Crystal record: RbK2TiCl6 (R-3)

RbK2TiCl6 was derived from K3TiCl6 (R-3) by replacing 33.3% of the K by Rb in an ordered pattern.

Structure relaxed by HSE06 in our DFT code. Relaxed separately: r2SCAN (our DFT code) and the machine-learned potential PET-OMat-S.

Computing times, on virtual CPUs of a shared Intel Xeon server
Method | k-points | One run
HSE06 (our DFT code) | 4×4×4 | 2.5 min on 4 CPUs
HSE06 (VASP) | 2×2×2 | not given
r2SCAN (our DFT code) | 4×4×4 | 1.8 min on 2 CPUs
r2SCAN+D3(BJ)-ATM (our DFT code) | 4×4×4 | 2.1 min on 1 CPU
HISS (our DFT code) | 2×2×2 | 3.1 min on 1 CPU
PET-OMat-S | n/a | under 1 s on 1 CPU
One run is the wall time to compute the 10-atom cell from scratch, at fixed geometry with those k-points, plus any analysis of its bands, orbitals and charges, which differs between methods. Semilocal runs correct the energies, forces and stresses of HSE06 (VASP) for a coarse k-mesh, and a single run's time leaves them out.

Bulk RbK2TiCl6 was computed with parallel spins. At its relaxed geometry under PBEsol, the lower of two antiparallel starts ends within 15 meV per magnetic atom, so the true order is left open.

Property | Method and value
Band gap (eV) | HSE06 gives 2.83, r2SCAN gives 0.77
Formation energy (eV/atom) | HSE06 gives −2.035, r2SCAN gives −2.132, PET-OMat-S gives −1.992
Spin moment per atom (μB) | HSE06 gives 0.10, r2SCAN gives 0.10
Volume per atom (Å³) | HSE06 gives 31.80, r2SCAN gives 31.05, PET-OMat-S gives 32.34

In HSE06 the conduction edge is mainly Ti d. The hybrid HISS in our DFT code disagrees on the band gap, giving 4.20 eV. LDA in the program GPAW disagrees on the band gap, giving 0.00 eV. PBEsol+DMFT in the program w2dynamics has no result, as its self-consistent loop didn't settle.

At 0 K, PBEsol in our DFT code finds no imaginary vibration at the zone centre, though PET-OMat-S finds a vibration that is very soft or unstable. Its HSE06 energy of mixing from K3TiCl6 and Rb3TiCl6 in the R-3 structure is +6 meV/atom.

The crystal is trigonal (R-3). Its primitive cell in extended XYZ format, in Å:
10
Lattice="3.9196 2.263 5.9756 -3.9196 2.263 5.9756 0 -4.526 5.9756" pbc="T T T"
Cl -0.851 1.813 10.36
Cl 0.851 -1.813 7.566
Cl -1.145 -1.644 10.36
Cl 1.145 1.644 7.566
Cl 1.996 -0.17 10.36
Cl -1.996 0.17 7.566
Rb 0 0 0
K 0 0 5.011
K 0 0 12.916
Ti 0 0 8.963